Relaxed structures: Hf6Fe5Co

Films of Hf6Fe5Co with (001) faces were cut to different thicknesses. Each has the bulk's composition, and bare surfaces. Indices refer to the conventional cell of the ordered crystal (Immm). On the cubic axes of the simpler crystal in which Fe and Co aren't told apart, (001) is of the type {110}. The in-plane lattice was held at the bulk's, and all atoms relaxed.

Hf6Fe5Co (Immm), spin-polarized, relaxed in r2SCAN:
{"group": "Immm", "cell": {"a": 4.441, "b": 6.251, "c": 13.32}, "sites": [["Co", "2c", 0, 0, 0.5], ["Fe", "2b", 0, 0.5, 0.5], ["Fe", "4i", 0, 0, 0.1661], ["Fe", "4j", 0, 0.5, 0.1673], ["Hf", "4g", 0, 0.2489, 0], ["Hf", "8l", 0, 0.2504, 0.3327]]}

The (001) surface of Hf6Fe5Co (Immm), 6.6 Å film, spin-polarized, relaxed in PBEsol:
12
Lattice="6.1868 0 0 0 4.3932 0 0 0 17.4038" pbc="T T F"
Hf 1.552 0 6.477
Hf 4.635 0 6.477
Fe 0 2.197 6.673
Fe 3.093 2.197 6.673
Co 0 0 8.702
Fe 3.093 0 8.702
Hf 1.551 2.197 8.702
Hf 4.636 2.197 8.702
Fe 0 2.197 10.73
Fe 3.093 2.197 10.731
Hf 1.552 0 10.927
Hf 4.635 0 10.927

The (001) surface of Hf6Fe5Co (Immm), 6.6 Å film, spin-polarized, relaxed in r2SCAN (doubtful):
12
Lattice="6.251 0 0 0 4.4406 0 0 0 17.4038" pbc="T T F"
Hf 1.568 0 6.426
Hf 4.683 0 6.426
Fe 3.126 2.22 6.528
Fe 0 2.22 6.553
Co 0 0 8.702
Fe 3.126 0 8.702
Hf 1.571 2.22 8.702
Hf 4.68 2.22 8.702
Fe 0 2.22 10.851
Fe 3.126 2.22 10.875
Hf 1.568 0 10.978
Hf 4.683 0 10.978

The (001) surface of Hf6Fe5Co (Immm), 13.2 Å film, spin-polarized, relaxed in PBEsol:
24
Lattice="6.1868 0 0 0 4.3932 0 0 0 23.9908" pbc="T T F"
Hf 1.556 0 6.474
Hf 4.631 0 6.474
Fe 0 2.197 6.721
Fe 3.093 2.197 6.713
Co 0 0 8.701
Fe 3.093 0 8.698
Hf 1.553 2.197 8.695
Hf 4.634 2.197 8.695
Hf 1.551 0 10.902
Hf 4.636 0 10.902
Fe 0 2.197 10.933
Fe 3.093 2.197 10.924
Fe 0 0 13.067
Fe 3.093 0 13.058
Hf 1.543 2.197 13.089
Hf 4.644 2.197 13.089
Hf 1.541 0 15.296
Hf 4.646 0 15.296
Fe 0 2.197 15.293
Co 3.093 2.197 15.29
Fe 0 0 17.278
Fe 3.093 0 17.27
Hf 1.537 2.197 17.516
Hf 4.65 2.197 17.516

The (001) surface of Hf6Fe5Co (Immm), 13.2 Å film, spin-polarized, relaxed in r2SCAN (doubtful):
24
Lattice="6.251 0 0 0 4.4406 0 0 0 23.9908" pbc="T T F"
Hf 1.564 0 6.4
Hf 4.687 0 6.4
Fe 3.126 2.22 6.47
Fe 0 2.22 6.562
Co 0 0 8.648
Fe 3.126 0 8.631
Hf 1.572 2.22 8.673
Hf 4.679 2.22 8.673
Hf 1.567 0 10.889
Hf 4.684 0 10.889
Fe 0 2.22 10.899
Fe 3.126 2.22 10.902
Fe 0 0 13.089
Fe 3.126 0 13.091
Hf 1.559 2.22 13.101
Hf 4.692 2.22 13.101
Hf 1.554 0 15.317
Hf 4.697 0 15.317
Co 3.126 2.22 15.343
Fe 0 2.22 15.359
Fe 3.126 0 17.429
Fe 0 0 17.521
Hf 1.561 2.22 17.591
Hf 4.69 2.22 17.591

The (001) surface of Hf6Fe5Co (Immm), 19.8 Å film, spin-polarized, relaxed in PBEsol:
36
Lattice="6.1868 0 0 0 4.3932 0 0 0 30.5777" pbc="T T F"
Hf 1.556 0 6.475
Hf 4.631 0 6.475
Fe 0 2.197 6.723
Fe 3.093 2.197 6.718
Co 0 0 8.696
Fe 3.093 0 8.701
Hf 1.552 2.197 8.693
Hf 4.635 2.197 8.693
Hf 1.55 0 10.896
Hf 4.636 0 10.896
Fe 0 2.197 10.938
Fe 3.093 2.197 10.928
Fe 0 0 13.102
Fe 3.093 0 13.094
Hf 1.543 2.197 13.082
Hf 4.643 2.197 13.082
Hf 1.539 0 15.289
Hf 4.648 0 15.289
Fe 0 2.197 15.289
Co 3.093 2.197 15.289
Fe 0 0 17.475
Fe 3.093 0 17.484
Hf 1.543 2.197 17.496
Hf 4.643 2.197 17.496
Fe 0 2.197 19.639
Fe 3.093 2.197 19.65
Hf 1.55 0 19.682
Hf 4.636 0 19.682
Co 0 0 21.882
Fe 3.093 0 21.877
Hf 1.552 2.197 21.885
Hf 4.635 2.197 21.885
Fe 0 2.197 23.855
Fe 3.093 2.197 23.86
Hf 1.556 0 24.103
Hf 4.631 0 24.103

The (001) surface of Hf6Fe5Co (Immm), 19.8 Å film, spin-polarized, relaxed in r2SCAN (doubtful):
36
Lattice="6.251 0 0 0 4.4406 0 0 0 30.5777" pbc="T T F"
Hf 1.567 0 6.357
Hf 4.684 0 6.357
Fe 3.126 2.22 6.429
Fe 0 2.22 6.502
Co 0 0 8.604
Fe 3.126 0 8.577
Hf 1.571 2.22 8.637
Hf 4.68 2.22 8.637
Hf 1.57 0 10.848
Hf 4.681 0 10.848
Fe 0 2.22 10.87
Fe 3.126 2.22 10.857
Fe 0 0 13.08
Fe 3.126 0 13.068
Hf 1.565 2.22 13.055
Hf 4.686 2.22 13.055
Hf 1.558 0 15.289
Hf 4.693 0 15.289
Fe 0 2.22 15.289
Co 3.126 2.22 15.289
Fe 0 0 17.497
Fe 3.126 0 17.51
Hf 1.565 2.22 17.523
Hf 4.686 2.22 17.523
Hf 1.57 0 19.73
Hf 4.681 0 19.73
Fe 0 2.22 19.708
Fe 3.126 2.22 19.721
Hf 1.571 2.22 21.941
Hf 4.68 2.22 21.941
Co 0 0 21.974
Fe 3.126 0 22
Fe 0 2.22 24.076
Fe 3.126 2.22 24.148
Hf 1.567 0 24.22
Hf 4.684 0 24.22
